Monoclinic InB3P4 from first principles

InB3P4 was built from AlB3N4 (Cm; itself made from BN by substitution) by replacing Al by In, then replacing N by P.

How was it computed?
r2SCAN: meta-GGA DFT (VASP), gave the structure
PBEsol: plane-wave DFT (GPAW), relaxed for itself

Computing times, on virtual CPUs of a shared AMD EPYC server
Method | k-points | One run
r2SCAN (VASP) | 12×12×3 | not given
r2SCAN (GPAW) | 12×12×3 | 11 min on 8 CPUs
PBEsol (GPAW) | 12×12×3 | 3.1 min on 8 CPUs
rSCAN (VASP) | 12×12×3 | not given
MS1 (VASP) | 12×12×3 | not given
HSE06 (VASP) | 7×7×2 | not given
sX-LDA (VASP) | 7×7×2 | not given
RPA@r2SCAN (VASP) | n/a | not given
One run is the wall time to compute the 8-atom cell from scratch, at fixed geometry with those k-points, plus any analysis of its bands, orbitals and charges, which differs between methods. The RPA's time for a cell covers about twenty starts of its program, on the primitive cell and several k-meshes, which count as one run.

The formation energy's elemental references include orthorhombic P. The density of states is a broadened average over interpolated bands, and can be 20% or more from the value at the Fermi level itself.

Where are the atoms?
The crystal is monoclinic (Cm). Its primitive cell in JSON:
{"lattice_angstrom": [[3.8853, -1.6372, -0.1438], [3.8853, 1.6372, -0.1438], [-2.47, 0.0, 11.8233]], "species": ["B", "B", "B", "P", "P", "P", "P", "In"], "fractional": [[0.0063, 0.0063, 0.9997], [0.4689, 0.4689, 0.767], [0.5184, 0.5184, 0.2302], [0.9857, 0.9857, 0.8428], [0.4201, 0.4201, 0.6051], [0.9936, 0.9936, 0.3007], [0.5102, 0.5102, 0.0749], [0.0914, 0.0914, 0.5121]]}

What is known of its stability?
The RPA's numerical error is about 5 meV per atom in a crystal with a clear gap and 15 in one without, or at times three times that, so it doesn't resolve smaller differences. In RPA@r2SCAN (VASP), at the r2SCAN geometry, this crystal's formation energy from the elements is 0.066 eV/atom.

What does the calculation predict?
Formation energy (eV/atom): r2SCAN gives 0.018, PBEsol gives 0.124
Volume per atom (Å³): r2SCAN gives 18.66, PBEsol gives 18.13
Density of states at E_F (states/eV per atom): r2SCAN gives 0.19, PBEsol gives 0.20

It has no band gap in r2SCAN, and the states at the Fermi level are mainly P p and B p. The tight-binding model GFN1-xTB has no result, as it relaxes the crystal to another structure. The machine-learned potential MACE-MPA-0 has no result, as it relaxes the crystal to another structure.